Relaxed structures: NaSc2BiO6

One point defect at a time was put into NaSc2BiO6: O vacancy (4-fold site); Bi vacancy; Na-on-Bi antisite. The perfect cell has 40 atoms. Its lattice was held, and the atoms relaxed.

A neutral O vacancy (4-fold site) in NaSc2BiO6 (R3), 40-atom cell, relaxed in r2SCAN:
39
Lattice="0 -6.3295 -4.8981 5.4815 3.1647 -4.8981 5.4815 -3.1647 4.8981" pbc="T T T"
Bi 5.55 0.018 -7.059
Bi 8.105 -4.796 -6.986
Bi 2.715 -4.727 -7.004
Sc 5.449 -3.129 -6.485
O 6.636 -4.484 -5.497
O 3.707 -3.509 -5.504
O 6.046 -1.436 -5.531
Na 2.814 -1.498 -4.77
Sc 5.448 0.121 -4.052
Sc 2.73 -4.815 -3.993
Sc 8.307 -4.723 -3.994
O 7.736 -3.079 -3.095
O 1.673 -6.365 -3.025
O 7.194 -6.238 -2.993
O 4.429 -5.087 -2.964
O 10.163 -4.842 -3.036
O 1.967 -3.089 -3.033
O 4.339 -1.232 -3.014
O 7.258 -0.126 -3.013
O 4.591 1.739 -3.025
Bi 5.445 -3.04 -2.552
Sc 5.342 -6.51 -1.862
Sc 8.224 -1.683 -1.685
Sc 2.801 -1.584 -1.579
O 6.641 -7.596 -0.678
O 3.732 -6.762 -0.698
O 4.027 -2.993 -0.741
O 9.483 -2.894 -0.716
O 6.558 -2.273 -0.713
O 0.999 -1.916 -0.682
O 8.757 0.09 -0.714
O 3.284 0.148 -0.639
Na 5.51 -0.033 -0.083
Na 5.474 -9.462 0.008
Na 2.768 -4.775 -0.002
Sc 5.414 -3.048 0.829
O 4.666 -4.742 1.692
O 4.538 -1.577 1.816
O 7.234 -3.186 1.909

A neutral O vacancy (4-fold site) in NaSc2BiO6 (R3), 40-atom cell, relaxed in PBEsol:
39
Lattice="0 -6.3241 -4.8828 5.4769 3.1621 -4.8828 5.4769 -3.1621 4.8828" pbc="T T T"
Bi 8.1 -4.79 -6.969
Bi 2.715 -4.728 -6.982
Bi 5.544 0.019 -7.039
Sc 5.445 -3.126 -6.462
O 6.636 -4.461 -5.467
O 3.723 -3.521 -5.467
O 6.019 -1.44 -5.497
Na 2.8 -1.499 -4.781
Sc 2.734 -4.805 -3.975
Sc 8.3 -4.726 -3.981
Sc 5.44 0.122 -4.037
O 7.728 -3.081 -3.091
O 1.67 -6.34 -3.01
O 7.186 -6.226 -2.983
O 10.147 -4.85 -3.023
O 1.977 -3.087 -3.021
O 4.318 -1.21 -3.004
O 7.241 -0.138 -3.001
O 4.602 1.741 -3.013
O 4.431 -5.072 -2.935
Bi 5.441 -3.03 -2.566
Sc 5.347 -6.506 -1.857
Sc 8.211 -1.685 -1.686
Sc 2.802 -1.585 -1.573
O 6.644 -7.568 -0.66
O 3.751 -6.773 -0.685
O 4.028 -2.976 -0.74
O 9.474 -2.872 -0.706
O 6.564 -2.305 -0.713
O 1.01 -1.926 -0.669
O 8.73 0.079 -0.702
O 3.268 0.14 -0.619
Na 5.511 -0.034 -0.117
Na 5.472 -9.451 -0.025
Na 2.762 -4.776 -0.033
Sc 5.404 -3.048 0.822
O 4.65 -4.73 1.682
O 4.55 -1.569 1.805
O 7.208 -3.193 1.914

A neutral Bi vacancy in NaSc2BiO6 (R3), 40-atom cell, spin-polarized, relaxed in r2SCAN:
{"group": "R3", "cell": {"a": 10.963, "c": 14.694}, "sites": [["Bi", "9b", 0.1642, 0.8306, 0.8132], ["Na", "3a", 0, 0, 0.9994], ["Na", "9b", 0.1632, 0.8293, 0.3362], ["O", "9b", 0.0061, 0.3342, 0.2073], ["O", "9b", 0.0113, 0.8347, 0.2083], ["O", "9b", 0.0414, 0.1823, 0.7115], ["O", "9b", 0.0425, 0.678, 0.7127], ["O", "9b", 0.135, 0.6794, 0.212], ["O", "9b", 0.1409, 0.4624, 0.715], ["O", "9b", 0.1537, 0.0272, 0.3728], ["O", "9b", 0.1571, 0.1542, 0.8727], ["Sc", "3a", 0, 0, 0.2803], ["Sc", "3a", 0, 0, 0.7741], ["Sc", "9b", 0.1664, 0.3414, 0.6103], ["Sc", "9b", 0.1682, 0.3393, 0.1127]]}

A neutral Bi vacancy in NaSc2BiO6 (R3), 40-atom cell, spin-polarized, relaxed in PBEsol:
{"group": "R3", "cell": {"a": 10.954, "c": 14.648}, "sites": [["Bi", "9b", 0.0008, 0.502, 0.4802], ["Na", "3a", 0, 0, 0.0012], ["Na", "9b", 0.0001, 0.5022, 0.0052], ["O", "9b", 0.0071, 0.3386, 0.2061], ["O", "9b", 0.0112, 0.8374, 0.2077], ["O", "9b", 0.0435, 0.1814, 0.7097], ["O", "9b", 0.0444, 0.6767, 0.7127], ["O", "9b", 0.1277, 0.6829, 0.2135], ["O", "9b", 0.1404, 0.4612, 0.715], ["O", "9b", 0.155, 0.1523, 0.8725], ["O", "9b", 0.1589, 0.0336, 0.3703], ["Sc", "3a", 0, 0, 0.2845], ["Sc", "3a", 0, 0, 0.7735], ["Sc", "9b", 0.1688, 0.3416, 0.1146], ["Sc", "9b", 0.1695, 0.3391, 0.609]]}

A neutral Na-on-Bi antisite in NaSc2BiO6 (R3), 40-atom cell, spin-polarized, relaxed in r2SCAN:
{"group": "R3", "cell": {"a": 10.963, "c": 14.694}, "sites": [["Bi", "9b", 0.0014, 0.4965, 0.4786], ["Na", "3a", 0, 0, 0.5169], ["Na", "3a", 0, 0, 0.9996], ["Na", "9b", 0.1639, 0.8293, 0.3326], ["O", "9b", 0.0008, 0.8344, 0.2087], ["O", "9b", 0.0019, 0.8461, 0.8728], ["O", "9b", 0.0122, 0.3404, 0.2067], ["O", "9b", 0.0396, 0.1795, 0.7098], ["O", "9b", 0.044, 0.6802, 0.7137], ["O", "9b", 0.1385, 0.6729, 0.2067], ["O", "9b", 0.1393, 0.4624, 0.7155], ["O", "9b", 0.159, 0.0341, 0.3696], ["Sc", "3a", 0, 0, 0.2743], ["Sc", "3a", 0, 0, 0.7761], ["Sc", "9b", 0.1628, 0.8256, 0.12], ["Sc", "9b", 0.1636, 0.8279, 0.6061]]}

A neutral Na-on-Bi antisite in NaSc2BiO6 (R3), 40-atom cell, spin-polarized, relaxed in PBEsol:
{"group": "R3", "cell": {"a": 10.954, "c": 14.648}, "sites": [["Bi", "9b", 0.0015, 0.4972, 0.4803], ["Na", "3a", 0, 0, 0.0026], ["Na", "3a", 0, 0, 0.5072], ["Na", "9b", 0.0031, 0.5024, 0.0015], ["O", "9b", 0.0047, 0.8386, 0.2053], ["O", "9b", 0.0132, 0.3425, 0.2063], ["O", "9b", 0.0401, 0.1795, 0.7105], ["O", "9b", 0.0455, 0.6802, 0.7127], ["O", "9b", 0.1368, 0.4596, 0.7142], ["O", "9b", 0.1386, 0.6758, 0.2087], ["O", "9b", 0.1545, 0.1543, 0.8735], ["O", "9b", 0.1591, 0.0412, 0.3702], ["Sc", "3a", 0, 0, 0.2786], ["Sc", "3a", 0, 0, 0.7764], ["Sc", "9b", 0.1625, 0.8284, 0.6066], ["Sc", "9b", 0.1658, 0.8255, 0.1184]]}
